Tetragonal KBr2Cl from first principles

KBr2Cl was derived from CsBr2Cl (P4/mmm; itself made from CsBr2F by substitution) by replacing Cs by K.

VASP relaxed the cell in PBEsol, with PBE PAW potentials (Cl, K_sv, Br), a 450 eV cutoff, Gaussian smearing of 0.02 eV. That geometry also served for the hybrid HSE06@PBE (GPAW). A copy was also relaxed with the machine-learned potential PET-MAD-S 1.6.

Computing times, on virtual CPUs of a shared server
Method | k-points | One run
PBEsol (VASP) | 6×6×4 | not given
HSE06@PBE (GPAW) | 4×4×2 | 1.8 min on 2 CPUs
PET-MAD-S 1.6 | n/a | under 1 s on 1 CPU
One run is the wall time to compute the 4-atom cell from scratch, at fixed geometry with those k-points, plus any analysis of its bands, orbitals and charges, which differs between methods.

A machine-learned potential finds that this structure, once disturbed, distorts and gains at least 24 meV per atom. The formation energy's elemental references include the Br2 molecule.

The crystal is tetragonal (P4/mmm). Its primitive cell in JSON:
{"lattice_angstrom": [[4.3564, 0.0, 0.0], [0.0, 4.3564, 0.0], [0.0, 0.0, 8.0542]], "species": ["Cl", "Br", "Br", "K"], "fractional": [[0.5, 0.5, 0.0], [0.5, 0.5, 0.3525], [0.5, 0.5, 0.6475], [0.0, 0.0, 0.0]]}

K has 4 Cl at 3.08 Å.

At 0 K, PET-MAD-S 1.6 finds it unstable, with imaginary vibration at the zone centre (down to 29i cm⁻¹).

Property | Method and value
Band gap (eV) | PBEsol gives 1.49, HSE06@PBE gives 2.76
Formation energy (eV/atom) | PBEsol gives −1.082, PET-MAD-S 1.6 gives −1.198
Volume per atom (Å³) | PBEsol gives 38.21, PET-MAD-S 1.6 gives 39.68
Harmonic-mean electron mass (m_e) | PBEsol gives 0.273

In PBEsol the gap is nearly direct; the valence edge is mainly Br p; the conduction edge is mainly Br p.